Orthorhombic NbCr5 from first principles

This crystal was built from MoCr5 (Cmmm) by replacing Mo by Nb.

How was it computed?
VASP relaxed the cell in r2SCAN, with PBE PAW potentials (Cr, Nb_sv), a 500 eV cutoff, Gaussian smearing of 0.1 eV. A copy was also relaxed with PBEsol (Quantum ESPRESSO), the machine-learned potential SevenNet-l3i5 and mBEEF (VASP).

Computing times, on virtual CPUs of a shared Intel Xeon server
Method | k-points | One run
r2SCAN (VASP) | 10×10×14 | not given
r2SCAN (GPAW) | 10×10×14 | 6.3 min on 8 CPUs
PBEsol (Quantum ESPRESSO) | 10×10×14 | not given
revTPSS (VASP) | 10×10×14 | not given
mBEEF (VASP) | 10×10×14 | not given
SevenNet-l3i5 | n/a | under 1 s on 1 CPU
One run is the wall time to compute the 6-atom cell from scratch, at fixed geometry with those k-points, plus any analysis of its bands, orbitals and charges, which differs between methods.

The properties listed below are for a state with no moment on Cr. mBEEF is a meta-GGA that was fitted to molecules, solids and adsorption together. The density of states is a broadened average over interpolated bands, and can be 20% or more from the value at the Fermi level itself. A review of the runs doubts the formation energy from r2SCAN (VASP), as a missing or small moment may come from starting with too little spin, or none.

Where are the atoms?
data_NbCr5
_symmetry_space_group_name_H-M 'Cmmm'
_symmetry_Int_Tables_number 65
_cell_length_a 4.145
_cell_length_b 12.299
_cell_length_c 2.914
_cell_angle_alpha 90
_cell_angle_beta 90
_cell_angle_gamma 90
loop_
_atom_site_label
_atom_site_fract_x
_atom_site_fract_y
_atom_site_fract_z
Cr1 0 0.5 0.5
Cr2 0 0.3293 0
Cr3 0 0.1757 0.5
Nb1 0 0 0

What does the calculation predict?
Formation energy (eV/atom): r2SCAN gives 0.315, PBEsol gives 0.078, SevenNet-l3i5 gives 0.125
Volume per atom (Å³): r2SCAN gives 12.38, PBEsol gives 12.23, SevenNet-l3i5 gives 12.84, mBEEF gives 12.13
Bulk modulus (GPa): SevenNet-l3i5 gives 198
Density of states at E_F (states/eV per atom): r2SCAN gives 0.59, PBEsol gives 0.63, mBEEF gives 0.60

It has no band gap in r2SCAN, and the states at the Fermi level are mainly Cr d.

What is known of its stability?
At 0 K, SevenNet-l3i5 finds no imaginary vibration in a supercell of 12 atoms. In r2SCAN it is unstable against its elements.